Cd4HgS4Se (Cm)

The starting structure is that of CdS (F-43m), with 1/5 of the S replaced by Se and 1/5 of the Cd replaced by Hg in one ordered arrangement.

Our DFT code relaxed the cell in HSE06, with our DFT code's soft PAW datasets, plane waves to 420 eV, Gaussian smearing of 0.02 eV. A copy was also relaxed with r2SCAN (our DFT code).

Computing times, on virtual CPUs of a shared AMD EPYC server
Method | k-points | One run
HSE06 (our DFT code) | 6×5×6 | 90 s on 8 CPUs
HSE06 (VASP) | 4×3×4 | not given
r2SCAN (our DFT code) | 6×5×6 | 1.8 min on 2 CPUs
r2SCAN+rVV10 (our DFT code) | 6×5×6 | 1.7 min on 1 CPU
HISS (our DFT code) | 4×3×4 | 94 s on 2 CPUs
One run is the wall time to compute the 10-atom cell from scratch, at fixed geometry with those k-points, plus any analysis of its bands, orbitals and charges, which differs between methods. Semilocal runs correct the energies, forces and stresses of HSE06 (VASP) for a coarse k-mesh, and a single run's time leaves them out.

Spin-orbit coupling is left out of the properties listed below, though the crystal holds Hg. The formation energy's elemental references include the S8 molecule.

data_Cd4HgS4Se
_symmetry_space_group_name_H-M 'Cm'
_symmetry_Int_Tables_number 8
_cell_length_a 21.844
_cell_length_b 4.204
_cell_length_c 5.938
_cell_angle_alpha 90
_cell_angle_beta 105.76
_cell_angle_gamma 90
loop_
_atom_site_label
_atom_site_fract_x
_atom_site_fract_y
_atom_site_fract_z
S1 0.4978 0 0.7482
S2 0.8984 0 0.1478
S3 0.3025 0 0.5533
S4 0.7021 0 0.9506
Se1 0.0993 0 0.3492
Cd1 0.9958 0 0.9904
Cd2 0.4003 0 0.3942
Cd3 0.8 0 0.7953
Cd4 0.5999 0 0.6187
Hg1 0.2039 0 0.2022

At 0 K, PBEsol in our DFT code finds no imaginary vibration at the zone centre.

Property | Method and value
Band gap (eV) | HSE06 gives 1.46, r2SCAN gives 0.94
Formation energy (eV/atom) | HSE06 gives −0.675, r2SCAN gives −0.693
Volume per atom (Å³) | HSE06 gives 26.24, r2SCAN gives 26.16

In HSE06 the gap is direct; the valence edge is mainly S p and Se p; the conduction edge is mainly Cd s and S s. SOGGA typically makes a semiconductor's gap 1.2 eV too narrow. SOGGA in the program VASP disagrees on the band gap, giving 0.43 eV. PBEsol in our DFT code disagrees on the band gap, giving 0.46 eV.